Relaxed structures: KInO2

One point defect at a time was put into KInO2: K vacancy; K interstitial; Li interstitial. The perfect cell has 28 atoms. Its lattice was held, and the atoms relaxed.

A neutral K vacancy in KInO2 (R-3m), 28-atom cell, spin-polarized, relaxed in r2SCAN:
{"group": "R-3", "cell": {"a": 8.757, "c": 18.311}, "sites": [["In", "3b", 0, 0, 0.5], ["In", "18f", 0.0489, 0.2373, 0.1658], ["K", "18f", 0.0582, 0.2523, 0.6668], ["O", "6c", 0, 0, 0.229], ["O", "18f", 0.0475, 0.2407, 0.8924], ["O", "18f", 0.048, 0.2375, 0.438]]}

A neutral K vacancy in KInO2 (R-3m), 28-atom cell, spin-polarized, relaxed in PBEsol:
{"group": "R-3", "cell": {"a": 8.761, "c": 18.179}, "sites": [["In", "3b", 0, 0, 0.5], ["In", "18f", 0.0488, 0.2371, 0.1658], ["K", "18f", 0.0583, 0.2522, 0.6669], ["O", "6c", 0, 0, 0.2297], ["O", "18f", 0.0473, 0.2408, 0.893], ["O", "18f", 0.048, 0.2375, 0.4373]]}

A neutral K interstitial in KInO2 (R-3m), 28-atom cell, relaxed in r2SCAN:
{"group": "R3", "cell": {"a": 8.757, "c": 18.311}, "sites": [["In", "3a", 0, 0, 0.6321], ["In", "9b", 0.0471, 0.2359, 0.3108], ["In", "9b", 0.1425, 0.7157, 0.6408], ["K", "3a", 0, 0, 0.1388], ["K", "3a", 0, 0, 0.7861], ["K", "9b", 0.0202, 0.4166, 0.4817], ["K", "9b", 0.1289, 0.6948, 0.1403], ["O", "3a", 0, 0, 0.3743], ["O", "3a", 0, 0, 0.9155], ["O", "9b", 0.0454, 0.2379, 0.5785], ["O", "9b", 0.0545, 0.2393, 0.0362], ["O", "9b", 0.1421, 0.7075, 0.9125], ["O", "9b", 0.144, 0.713, 0.3698]]}

A neutral K interstitial in KInO2 (R-3m), 28-atom cell, relaxed in PBEsol:
{"group": "R3", "cell": {"a": 8.761, "c": 18.179}, "sites": [["In", "3a", 0, 0, 0.7743], ["In", "9b", 0.0471, 0.2359, 0.4538], ["In", "9b", 0.1424, 0.7157, 0.7838], ["K", "3a", 0, 0, 0.2816], ["K", "3a", 0, 0, 0.9287], ["K", "9b", 0.0209, 0.418, 0.6247], ["K", "9b", 0.129, 0.6952, 0.2831], ["O", "3a", 0, 0, 0.0582], ["O", "3a", 0, 0, 0.5179], ["O", "9b", 0.0455, 0.2382, 0.7206], ["O", "9b", 0.0545, 0.2393, 0.1798], ["O", "9b", 0.1421, 0.7074, 0.0549], ["O", "9b", 0.1442, 0.7129, 0.5131]]}

A neutral Li interstitial in KInO2 (R-3m), 28-atom cell, relaxed in r2SCAN:
{"group": "R3", "cell": {"a": 8.757, "c": 18.311}, "sites": [["In", "3a", 0, 0, 0.7956], ["In", "9b", 0.0526, 0.2542, 0.4671], ["In", "9b", 0.1378, 0.7096, 0.7922], ["K", "3a", 0, 0, 0.2756], ["K", "9b", 0.0488, 0.2391, 0.9631], ["K", "9b", 0.1455, 0.7169, 0.2954], ["Li", "3a", 0, 0, 0.3975], ["O", "3a", 0, 0, 0.065], ["O", "3a", 0, 0, 0.5194], ["O", "9b", 0.046, 0.2359, 0.1895], ["O", "9b", 0.0515, 0.2376, 0.7326], ["O", "9b", 0.1404, 0.7096, 0.5257], ["O", "9b", 0.1507, 0.711, 0.0643]]}

A neutral Li interstitial in KInO2 (R-3m), 28-atom cell, relaxed in PBEsol:
{"group": "R3", "cell": {"a": 8.761, "c": 18.179}, "sites": [["In", "3a", 0, 0, 0.0764], ["In", "9b", 0.053, 0.2553, 0.7479], ["In", "9b", 0.1374, 0.7092, 0.073], ["K", "3a", 0, 0, 0.556], ["K", "9b", 0.0491, 0.2391, 0.2441], ["K", "9b", 0.1458, 0.7173, 0.576], ["Li", "3a", 0, 0, 0.6797], ["O", "3a", 0, 0, 0.3453], ["O", "3a", 0, 0, 0.8001], ["O", "9b", 0.0457, 0.2359, 0.4709], ["O", "9b", 0.0519, 0.2375, 0.0126], ["O", "9b", 0.1405, 0.7095, 0.8073], ["O", "9b", 0.1501, 0.711, 0.3444]]}
